Relaxed structures: Sn5Ge4Si7

The amount of Al in Sn5Ge4Si7 was varied, by putting it in place of one Ge atom (site 2 of 4) in cells of 32 and 16 atoms. In each cell the atoms and the lattice relaxed.

Sn5Ge4Si7 (Pm), relaxed in N12 (VASP):
{"group": "Pm", "cell": {"a": 7.08, "b": 4.088, "c": 13.523, "beta": 90.02}, "sites": [["Ge", "1a", 0.1696, 0, 0.4898], ["Ge", "1a", 0.8269, 0, 0.0171], ["Ge", "1b", 0.3363, 0.5, 0.0182], ["Ge", "1b", 0.3558, 0.5, 0.7132], ["Si", "1a", 0.1656, 0, 0.9725], ["Si", "1a", 0.8232, 0, 0.5231], ["Si", "1b", 0.3466, 0.5, 0.5352], ["Si", "1b", 0.6558, 0.5, 0.7863], ["Si", "1b", 0.6638, 0.5, 0.9594], ["Si", "1b", 0.6659, 0.5, 0.4699], ["Si", "1b", 0.6678, 0.5, 0.2959], ["Sn", "1a", 0.1646, 0, 0.297], ["Sn", "1a", 0.1782, 0, 0.7823], ["Sn", "1a", 0.8134, 0, 0.2151], ["Sn", "1a", 0.8135, 0, 0.7134], ["Sn", "1b", 0.3529, 0.5, 0.2115]]}

Sn5Ge4Si7 (Pm), relaxed in MS2 (VASP):
{"group": "Pm", "cell": {"a": 7.125, "b": 4.102, "c": 13.624, "beta": 90.14}, "sites": [["Ge", "1a", 0.1683, 0, 0.4884], ["Ge", "1a", 0.8279, 0, 0.019], ["Ge", "1b", 0.3356, 0.5, 0.0198], ["Ge", "1b", 0.3556, 0.5, 0.7134], ["Si", "1a", 0.1654, 0, 0.9715], ["Si", "1a", 0.8233, 0, 0.5234], ["Si", "1b", 0.3453, 0.5, 0.5352], ["Si", "1b", 0.6563, 0.5, 0.787], ["Si", "1b", 0.6638, 0.5, 0.9606], ["Si", "1b", 0.665, 0.5, 0.4688], ["Si", "1b", 0.6666, 0.5, 0.2943], ["Sn", "1a", 0.1649, 0, 0.2964], ["Sn", "1a", 0.1784, 0, 0.7812], ["Sn", "1a", 0.8156, 0, 0.7139], ["Sn", "1a", 0.8176, 0, 0.2153], ["Sn", "1b", 0.3506, 0.5, 0.2119]]}

Sn5Ge4Si7 (Pm), relaxed in HSE06 (our DFT code):
{"group": "Pm", "cell": {"a": 7.162, "b": 4.099, "c": 13.628, "beta": 90.13}, "sites": [["Ge", "1a", 0.1684, 0, 0.4894], ["Ge", "1a", 0.8284, 0, 0.0192], ["Ge", "1b", 0.3363, 0.5, 0.0196], ["Ge", "1b", 0.3555, 0.5, 0.7138], ["Si", "1a", 0.1657, 0, 0.9712], ["Si", "1a", 0.8232, 0, 0.523], ["Si", "1b", 0.346, 0.5, 0.5356], ["Si", "1b", 0.6564, 0.5, 0.7861], ["Si", "1b", 0.6638, 0.5, 0.9608], ["Si", "1b", 0.6638, 0.5, 0.4688], ["Si", "1b", 0.6659, 0.5, 0.2933], ["Sn", "1a", 0.1648, 0, 0.2976], ["Sn", "1a", 0.1771, 0, 0.781], ["Sn", "1a", 0.8147, 0, 0.7133], ["Sn", "1a", 0.8181, 0, 0.2158], ["Sn", "1b", 0.3519, 0.5, 0.2117]]}

Sn5Ge4Si7 (Pm), relaxed in LDA (CP2K):
{"group": "Pm", "cell": {"a": 7.025, "b": 4.06, "c": 13.419, "beta": 90.09}, "sites": [["Ge", "1a", 0.1686, 0, 0.4872], ["Ge", "1a", 0.8282, 0, 0.0191], ["Ge", "1b", 0.3354, 0.5, 0.0205], ["Ge", "1b", 0.3528, 0.5, 0.7139], ["Si", "1a", 0.166, 0, 0.9719], ["Si", "1a", 0.8248, 0, 0.524], ["Si", "1b", 0.3435, 0.5, 0.535], ["Si", "1b", 0.6559, 0.5, 0.7858], ["Si", "1b", 0.6639, 0.5, 0.9612], ["Si", "1b", 0.6655, 0.5, 0.4691], ["Si", "1b", 0.6679, 0.5, 0.2928], ["Sn", "1a", 0.1662, 0, 0.2954], ["Sn", "1a", 0.1776, 0, 0.7818], ["Sn", "1a", 0.8157, 0, 0.7143], ["Sn", "1a", 0.8185, 0, 0.2153], ["Sn", "1b", 0.3498, 0.5, 0.2127]]}

Al substituting for Ge (site 2 of 4) in Sn5Ge4Si7 (Pm), 12.5% Al, relaxed in r2SCAN (our DFT code):
32
Lattice="7.1709 4.0668 -0.0171 -7.1709 4.0668 0.0171 -0.0326 -4.0668 13.7497" pbc="T T T"
Si -1.169 4.058 0.394
Si 6.002 4.075 0.376
Si 2.401 2.033 0.528
Si 2.428 6.1 0.555
Si 2.431 2.033 2.88
Sn -1.279 -0.069 2.974
Si -4.669 2.033 2.965
Sn -1.279 4.136 2.974
Sn 1.3 0.009 3.92
Ge -2.502 2.033 3.926
Sn 1.3 4.058 3.92
Al 4.528 2.033 3.996
Si -2.481 2.033 6.365
Si 4.665 2.033 6.43
Si 1.24 0.006 6.529
Si 1.24 4.06 6.529
Ge -1.22 -0.001 7.064
Ge -1.22 4.068 7.064
Si -4.784 2.033 7.296
Si 2.384 2.033 7.33
Sn -1.189 0.028 9.674
Si -4.812 2.033 9.697
Si 2.365 2.033 9.711
Sn -1.189 4.039 9.674
Sn 1.29 0 10.802
Sn 4.626 2.033 10.82
Sn 1.29 4.067 10.802
Sn -2.583 2.033 10.873
Ge -2.438 -2.033 13.464
Ge -5.963 -0.003 13.494
Ge 1.208 0.003 13.477
Ge -2.443 2.033 13.491

Al substituting for Ge (site 2 of 4) in Sn5Ge4Si7 (Pm), 12.5% Al, relaxed in PBEsol (our DFT code):
32
Lattice="7.1458 4.0534 -0.0153 -7.1458 4.0534 0.0153 -0.0292 -4.0534 13.7097" pbc="T T T"
Si -1.159 4.042 0.395
Si 5.986 4.065 0.38
Si 2.393 2.027 0.508
Si 2.419 6.08 0.545
Si 2.394 2.027 2.849
Si -4.645 2.027 2.942
Sn -1.275 -0.086 2.971
Sn -1.275 4.139 2.971
Sn 1.31 -0.001 3.927
Ge -2.485 2.027 3.917
Sn 1.31 4.054 3.927
Al 4.474 2.027 4.011
Si -2.489 2.027 6.346
Si 4.632 2.027 6.431
Si 1.25 0.006 6.527
Si 1.25 4.047 6.527
Ge -1.218 0.002 7.003
Ge -1.218 4.052 7.003
Si -4.755 2.027 7.267
Si 2.381 2.027 7.31
Sn -1.185 0.041 9.616
Sn -1.185 4.013 9.616
Si -4.797 2.027 9.658
Si 2.364 2.027 9.681
Sn 1.289 0.001 10.777
Sn 4.63 2.027 10.798
Sn 1.289 4.052 10.777
Sn -2.577 2.027 10.864
Ge -2.427 -2.027 13.438
Ge 1.208 0.005 13.442
Ge -5.937 -0.005 13.458
Ge -2.422 2.027 13.476

Al substituting for Ge (site 2 of 4) in Sn5Ge4Si7 (Pm), 12.5% Al, relaxed in N12 (VASP):
32
Lattice="7.1484 3.9972 -0.021 -7.1484 3.9972 0.021 -0.0404 -3.9972 13.6426" pbc="T T T"
Si -1.148 3.988 0.395
Si 6 4.006 0.374
Si 2.403 1.999 0.531
Si 2.43 5.996 0.56
Si 2.379 1.999 2.838
Si -4.641 1.999 2.928
Sn -1.277 -0.115 2.957
Sn -1.277 4.113 2.957
Sn 1.3 -0.008 3.908
Ge -2.507 1.999 3.902
Sn 1.3 4.005 3.908
Al 4.418 1.999 3.996
Si -2.508 1.999 6.314
Si 4.62 1.999 6.387
Si 1.259 0.007 6.494
Si 1.259 3.99 6.494
Ge -1.218 0.004 6.96
Ge -1.218 3.994 6.96
Si -4.76 1.999 7.225
Si 2.392 1.999 7.265
Sn -1.178 0.101 9.569
Si -4.861 1.999 9.581
Si 2.42 1.999 9.608
Sn -1.178 3.896 9.569
Sn 1.294 0.031 10.713
Sn 4.659 1.999 10.735
Sn 1.294 3.967 10.713
Sn -2.69 1.999 10.828
Ge -2.438 -1.999 13.387
Ge -5.941 -0.004 13.408
Ge 1.207 0.004 13.387
Ge -2.438 1.999 13.433

Al substituting for Ge (site 2 of 4) in Sn5Ge4Si7 (Pm), 12.5% Al, relaxed in HSE06 (our DFT code):
32
Lattice="7.1246 4.0757 -0.0101 -7.1246 4.0757 0.0101 -0.0191 -4.0757 13.7453" pbc="T T T"
Si -1.165 4.067 0.403
Si 5.96 4.084 0.393
Si 2.384 2.038 0.536
Si 2.412 6.114 0.563
Si 2.421 2.038 2.885
Sn -1.274 -0.067 2.977
Si -4.642 2.038 2.965
Sn -1.274 4.142 2.977
Sn 1.295 0.011 3.913
Ge -2.469 2.038 3.915
Sn 1.295 4.064 3.913
Al 4.519 2.038 3.99
Si -2.456 2.038 6.357
Si 4.644 2.038 6.424
Si 1.236 0.008 6.52
Si 1.236 4.068 6.52
Ge -1.21 -0.001 7.076
Ge -1.21 4.077 7.076
Si -4.752 2.038 7.291
Si 2.371 2.038 7.331
Sn -1.18 0.025 9.682
Si -4.77 2.038 9.694
Si 2.355 2.038 9.712
Sn -1.18 4.051 9.682
Sn 1.295 -0.001 10.795
Sn 4.612 2.038 10.814
Sn 1.295 4.076 10.795
Sn -2.544 2.038 10.86
Ge -2.405 -2.038 13.446
Ge -5.91 -0.003 13.477
Ge 1.214 0.003 13.467
Ge -2.41 2.038 13.473

Al substituting for Ge (site 2 of 4) in Sn5Ge4Si7 (Pm), 12.5% Al, relaxed in LDA (CP2K):
32
Lattice="7.0603 4.0053 -0.0139 -7.0603 4.0053 0.0139 -0.0266 -4.0053 13.5382" pbc="T T T"
Si -1.152 3.997 0.39
Si 5.908 4.014 0.376
Si 2.361 2.003 0.507
Si 2.386 6.008 0.536
Si 2.394 2.003 2.834
Sn -1.247 -0.066 2.931
Si -4.606 2.003 2.917
Sn -1.247 4.072 2.931
Sn 1.281 0.011 3.863
Ge -2.46 2.003 3.865
Al 4.47 2.003 3.942
Sn 1.281 3.995 3.863
Si -2.445 2.003 6.273
Si 4.593 2.003 6.343
Si 1.224 0.007 6.433
Si 1.224 3.999 6.433
Ge -1.201 0 6.963
Ge -1.201 4.005 6.963
Si -4.701 2.003 7.184
Si 2.354 2.003 7.221
Sn -1.172 0.023 9.535
Sn -1.172 3.982 9.535
Si -4.727 2.003 9.558
Si 2.33 2.003 9.575
Sn 1.262 -0.001 10.628
Sn 4.569 2.003 10.647
Sn 1.262 4.007 10.628
Sn -2.519 2.003 10.696
Ge -2.397 -2.003 13.246
Ge -5.871 -0.003 13.27
Ge 1.19 0.003 13.256
Ge -2.4 2.003 13.271

Al substituting for Ge (site 2 of 4) in Sn5Ge4Si7 (Pm), 25% Al, relaxed in r2SCAN (our DFT code):
16
Lattice="0 -4.0543 0 7.1201 0 -0.0033 -0.0059 0 13.8757" pbc="T T T"
Si 5.947 0 0.381
Si 2.378 -2.027 0.552
Si 2.454 -2.027 2.919
Sn 5.847 0 2.948
Al 4.597 -2.027 4.035
Sn 1.315 0 3.954
Si 4.667 -2.027 6.487
Si 1.249 0 6.582
Ge 5.927 0 7.15
Si 2.386 -2.027 7.38
Si 2.35 -2.027 9.775
Sn 5.969 0 9.758
Sn 1.317 0 10.926
Sn 4.589 -2.027 10.955
Ge 4.707 -2.027 13.58
Ge 1.216 0 13.597

Al substituting for Ge (site 2 of 4) in Sn5Ge4Si7 (Pm), 25% Al, relaxed in PBEsol (our DFT code):
16
Lattice="0 -4.0267 0 7.1258 0 -0.0073 -0.0138 0 13.841" pbc="T T T"
Si 5.95 0 0.367
Si 2.376 -2.013 0.549
Si 2.464 -2.013 2.907
Sn 5.856 0 2.934
Sn 1.316 0 3.941
Al 4.596 -2.013 4.032
Si 4.664 -2.013 6.479
Si 1.251 0 6.559
Ge 5.937 0 7.113
Si 2.385 -2.013 7.351
Si 2.337 -2.013 9.736
Sn 5.987 0 9.722
Sn 4.563 -2.013 10.932
Sn 1.319 0 10.916
Ge 4.692 -2.013 13.555
Ge 1.203 0 13.576

Al substituting for Ge (site 2 of 4) in Sn5Ge4Si7 (Pm), 25% Al, relaxed in N12 (VASP):
16
Lattice="0 -3.9949 0 7.086 0 -0.0072 -0.0136 0 13.7653" pbc="T T T"
Si 5.92 0 0.378
Si 2.368 -1.997 0.563
Si 2.451 -1.997 2.885
Sn 5.811 0 2.932
Sn 1.317 0 3.924
Al 4.543 -1.997 4.015
Si 4.633 -1.997 6.432
Si 1.263 0 6.526
Ge 5.909 0 7.056
Si 2.382 -1.997 7.305
Si 2.324 -1.997 9.659
Sn 5.951 0 9.66
Sn 1.319 0 10.843
Sn 4.516 -1.997 10.876
Ge 4.668 -1.997 13.498
Ge 1.203 0 13.511

Al substituting for Ge (site 2 of 4) in Sn5Ge4Si7 (Pm), 25% Al, relaxed in MS2 (VASP):
16
Lattice="0 -4.0403 0 7.101 0 -0.0049 -0.009 0 13.8631" pbc="T T T"
Si 5.934 0 0.371
Si 2.375 -2.02 0.554
Si 2.452 -2.02 2.911
Sn 5.838 0 2.944
Al 4.576 -2.02 4.041
Sn 1.308 0 3.952
Si 4.638 -2.02 6.485
Si 1.246 0 6.58
Ge 5.906 0 7.134
Si 2.37 -2.02 7.373
Sn 5.958 0 9.742
Si 2.34 -2.02 9.755
Sn 4.578 -2.02 10.946
Sn 1.312 0 10.923
Ge 4.692 -2.02 13.568
Ge 1.214 0 13.587

Al substituting for Ge (site 2 of 4) in Sn5Ge4Si7 (Pm), 25% Al, relaxed in HSE06 (our DFT code):
16
Lattice="0 -4.0424 0 7.14 0 -0.0082 -0.0155 0 13.8572" pbc="T T T"
Si 5.964 0 0.371
Si 2.379 -2.021 0.543
Si 2.462 -2.021 2.908
Sn 5.896 0 2.938
Al 4.589 -2.021 4.032
Sn 1.327 0 3.954
Si 4.67 -2.021 6.481
Si 1.247 0 6.576
Ge 5.938 0 7.138
Si 2.386 -2.021 7.372
Sn 5.983 0 9.746
Si 2.357 -2.021 9.765
Sn 4.584 -2.021 10.935
Sn 1.303 0 10.903
Ge 4.705 -2.021 13.561
Ge 1.206 0 13.569

Al substituting for Ge (site 2 of 4) in Sn5Ge4Si7 (Pm), 25% Al, relaxed in LDA (CP2K):
16
Lattice="0 -3.9964 0 7.0166 0 -0.0022 -0.0039 0 13.6575" pbc="T T T"
Si 5.856 0 0.372
Si 2.339 -1.998 0.537
Si 2.418 -1.998 2.88
Sn 5.767 0 2.901
Sn 1.288 0 3.884
Al 4.546 -1.998 3.971
Si 4.607 -1.998 6.394
Si 1.229 0 6.472
Ge 5.845 0 7.058
Si 2.353 -1.998 7.263
Si 2.315 -1.998 9.631
Sn 5.886 0 9.624
Sn 4.531 -1.998 10.772
Sn 1.292 0 10.752
Ge 4.637 -1.998 13.355
Ge 1.195 0 13.376
